Crystal record: Sn2Hg4Se3Te3 (Cm)

This crystal was built from Sn2Ge4Se3Te3 (Cm; itself made from GeTe by substitution) by replacing Ge by Hg.

The geometry is from PBEsol (420 eV cutoff) under symmetry constraints. Values from the machine-learned potential MACE-MPA-0 follow a separate relaxation.

Computing times, on virtual CPUs of a shared Intel Xeon (Granite Rapids) server
Method | k-points | One run
PBEsol | 6×6×5 | 3 min on 4 CPUs
MACE-MPA-0 | n/a | under 1 s on 1 CPU
One run is the wall time to compute the 12-atom cell from scratch, at fixed geometry with those k-points, plus any analysis of its bands, orbitals and charges, which differs between methods.

A machine-learned potential finds that this structure, once disturbed, distorts and gains at least 23 meV per atom. The density of states is a broadened average over interpolated bands, and can be 20% or more from the value at the Fermi level itself.

Formation energy (eV/atom): PBEsol gives −0.203, MACE-MPA-0 gives −0.184
Volume per atom (Å³): PBEsol gives 25.93, MACE-MPA-0 gives 28.78
Density of states within 0.4 eV of E_F (states/eV per atom): PBEsol gives 0.30

It has no band gap in PBEsol.

At 0 K, MACE-MPA-0 finds almost no stiffness against one strain.

data_Sn2Hg4Se3Te3
_symmetry_space_group_name_H-M 'Cm'
_symmetry_Int_Tables_number 8
_cell_length_a 7.243
_cell_length_b 12.555
_cell_length_c 7.246
_cell_angle_alpha 90
_cell_angle_beta 109.18
_cell_angle_gamma 90
loop_
_atom_site_label
_atom_site_fract_x
_atom_site_fract_y
_atom_site_fract_z
Hg1 0.1773 0.3269 0.5083
Hg2 0.6882 0 0.02
Hg3 0.1472 0 0.5047
Se1 0.4191 0.3344 0.2604
Se2 0.9353 0 0.7813
Sn1 0.1606 0.1647 0.0208
Te1 0.4202 0.1661 0.7621
Te2 0.438 0 0.2799